Relaxed structures: LaNbO4

Films of LaNbO4 with (010) faces were cut to different thicknesses. Each has the bulk's composition, and bare surfaces. The in-plane lattice was held at the bulk's, and all atoms relaxed.

The (010) surface of LaNbO4 (C2/c), 5.7 Å film, relaxed in PBEsol (Quantum ESPRESSO):
12
Lattice="5.5576 -0.0142 0 -0.4327 5.1397 0 0 0 17.983" pbc="T T F"
O 0.952 2.976 6.629
O 3.957 4.719 6.629
La 2.671 1.278 7.544
Nb -0.324 3.855 7.594
O 1.026 0.051 8.575
O 4.315 2.505 8.575
O 3.805 0.044 9.408
O 1.536 2.512 9.408
La -0.108 1.285 10.439
Nb 2.454 3.848 10.389
O 3.731 2.969 11.354
O 1.178 4.727 11.354

The (010) surface of LaNbO4 (C2/c), 11.4 Å film, relaxed in PBEsol (Quantum ESPRESSO):
24
Lattice="5.5576 -0.0142 0 -0.4327 5.1397 0 0 0 23.6967" pbc="T T F"
O 0.99 3.011 6.614
O 3.918 4.684 6.614
La 2.671 1.278 7.557
Nb -0.324 3.855 7.557
O 0.949 0.12 8.509
O 4.392 2.436 8.509
O 1.662 2.675 9.469
O 3.246 5.021 9.469
La -0.108 1.285 10.38
Nb 2.454 3.848 10.673
O 3.834 2.785 11.481
O 1.075 4.91 11.481
O 4.05 0.215 12.216
O 1.291 2.34 12.216
Nb 2.671 1.278 13.023
La -0.324 3.855 13.317
O 1.879 0.105 14.228
O 3.463 2.451 14.228
O 0.733 2.69 15.187
O 4.176 5.006 15.187
Nb -0.108 1.285 16.14
La 2.454 3.848 16.14
O 1.207 0.441 17.082
O 4.135 2.115 17.082

The (010) surface of LaNbO4 (C2/c), 17.1 Å film, relaxed in PBEsol (Quantum ESPRESSO):
36
Lattice="5.5576 -0.0142 0 -0.4327 5.1397 0 0 0 29.4104" pbc="T T F"
O 0.99 3.01 6.614
O 3.919 4.686 6.614
La 2.671 1.278 7.556
Nb -0.324 3.855 7.556
O 0.95 0.119 8.509
O 4.391 2.437 8.509
O 1.664 2.676 9.469
O 3.245 5.02 9.469
La -0.108 1.285 10.38
Nb 2.454 3.848 10.674
O 3.828 2.777 11.483
O 1.08 4.918 11.483
O 4.072 0.213 12.212
O 1.269 2.343 12.212
Nb 2.671 1.278 12.993
La -0.324 3.855 13.342
O 1.946 0.054 14.186
O 3.395 2.502 14.186
O 4.725 0.047 15.225
O 0.616 2.509 15.225
La 2.454 3.848 16.069
Nb -0.108 1.285 16.417
O 1.293 0.22 17.198
O 4.048 2.336 17.198
O 1.05 2.785 17.927
O 3.859 4.911 17.927
Nb -0.324 3.855 18.737
La 2.671 1.278 19.03
O 4.443 2.669 19.941
O 0.466 5.027 19.941
O 3.729 0.112 20.901
O 1.612 2.444 20.901
La -0.108 1.285 21.855
Nb 2.454 3.848 21.854
O 3.769 3.003 22.796
O 1.14 4.693 22.796
